Relaxed structures: Ti2Pd2GaSb

Films of Ti2Pd2GaSb with (110) faces were cut to different thicknesses. Each has the bulk's composition, and bare surfaces. Indices refer to the conventional cell of the ordered crystal (I-42d). The in-plane lattice was held at the bulk's, and all atoms relaxed.

Ti2Pd2GaSb (I-42d), relaxed in N12 (VASP):
{"group": "I-42d", "cell": {"a": 6.015, "c": 11.996}, "sites": [["Ga", "4a", 0, 0, 0], ["Pd", "8d", 0.2434, 0.75, 0.125], ["Sb", "4b", 0, 0, 0.5], ["Ti", "8c", 0, 0, 0.245]]}

The (110) surface of Ti2Pd2GaSb (I-42d), 4.3 Å film, relaxed in PBEsol (VASP):
12
Lattice="7.3654 -0.0001 0 -2.4313 6.9525 0 0 0 15.195" pbc="T T F"
Sb 1.329 6.856 6.286
Pd 3.674 2.636 6.472
Ga -1.223 3.516 6.638
Pd -1.282 6.124 6.552
Ti 3.697 5.186 6.785
Ti 1.26 1.753 6.876
Ti 4.942 1.753 8.319
Ti 0.015 5.186 8.41
Ga 2.459 3.516 8.557
Pd 2.401 6.124 8.643
Pd -0.008 2.636 8.723
Sb -2.354 6.856 8.909

The (110) surface of Ti2Pd2GaSb (I-42d), 4.3 Å film, relaxed in N12 (VASP):
12
Lattice="7.3528 -0.0028 0 -2.4298 6.9397 0 0 0 15.195" pbc="T T F"
Pd 3.647 2.627 6.347
Pd -1.322 6.165 6.418
Sb 1.352 6.801 6.357
Ga -1.156 3.472 6.587
Ti 1.219 1.797 6.945
Ti 3.692 5.155 6.915
Ti 4.896 1.796 8.25
Ti 0.015 5.156 8.28
Ga 2.52 3.471 8.608
Pd -0.03 2.629 8.848
Pd 2.355 6.164 8.777
Sb -2.324 6.802 8.838

The (110) surface of Ti2Pd2GaSb (I-42d), 6.4 Å film, relaxed in PBEsol (VASP):
18
Lattice="7.3654 -0.0001 0 -2.4313 6.9525 0 0 0 17.3263" pbc="T T F"
Sb 1.366 6.869 6.313
Pd 3.668 2.625 6.625
Ti 3.682 5.167 6.624
Pd -1.204 6.081 6.594
Ti 1.381 1.69 6.733
Ga 5.956 3.61 6.751
Pd 0.026 2.654 8.607
Sb 7.337 0.02 8.663
Ti 4.872 1.769 8.663
Ga 2.453 3.486 8.663
Ti 0.059 5.185 8.663
Pd 2.437 6.052 8.719
Ga 3.492 0.138 10.575
Ti 3.795 5.091 10.593
Ti 1.272 1.771 10.703
Pd 3.667 2.623 10.701
Pd -1.204 6.082 10.733
Sb -1.099 3.396 11.014

The (110) surface of Ti2Pd2GaSb (I-42d), 8.5 Å film, relaxed in PBEsol (VASP):
24
Lattice="7.3654 -0.0001 0 -2.4313 6.9525 0 0 0 19.4577" pbc="T T F"
Sb 1.36 6.874 6.287
Pd 3.655 2.625 6.637
Ti 3.687 5.162 6.606
Pd -1.205 6.096 6.626
Ti 1.36 1.71 6.703
Ga 5.952 3.61 6.782
Ti 4.845 1.715 8.648
Pd 0.053 2.635 8.604
Ti 0.098 5.217 8.646
Sb 7.343 0.007 8.707
Ga 2.475 3.489 8.693
Pd 2.448 6.052 8.677
Ga 3.69 0.013 10.764
Ti 1.314 1.74 10.812
Pd 3.664 2.576 10.781
Sb 6.128 3.483 10.75
Ti 3.629 5.191 10.81
Pd -1.163 6.111 10.854
Ga 7.168 0.133 12.676
Pd 0.011 2.62 12.832
Ti 0.144 5.186 12.755
Pd 2.439 6.101 12.82
Ti 4.902 1.686 12.852
Sb 2.576 3.397 13.171

The (110) surface of Ti2Pd2GaSb (I-42d), 8.5 Å film, relaxed in N12 (VASP):
24
Lattice="7.3528 -0.0028 0 -2.4298 6.9397 0 0 0 19.4577" pbc="T T F"
Sb 1.354 6.86 6.306
Pd 3.659 2.626 6.59
Ti 3.679 5.168 6.63
Pd -1.209 6.085 6.593
Ti 1.392 1.675 6.759
Ga 5.941 3.607 6.821
Pd 0.054 2.619 8.612
Ti 4.826 1.715 8.65
Ga 2.485 3.489 8.676
Ti 0.073 5.211 8.658
Pd 2.421 6.049 8.683
Sb 4.894 6.926 8.711
Sb 6.109 3.456 10.747
Ga 3.7 0.019 10.781
Ti 1.288 1.742 10.8
Pd 3.636 2.579 10.775
Ti 3.611 5.185 10.807
Pd -1.161 6.089 10.846
Ga 7.156 0.137 12.636
Ti 0.177 5.145 12.699
Ti 4.894 1.698 12.828
Pd 0.006 2.615 12.864
Pd 2.444 6.096 12.868
Sb 2.569 3.39 13.152
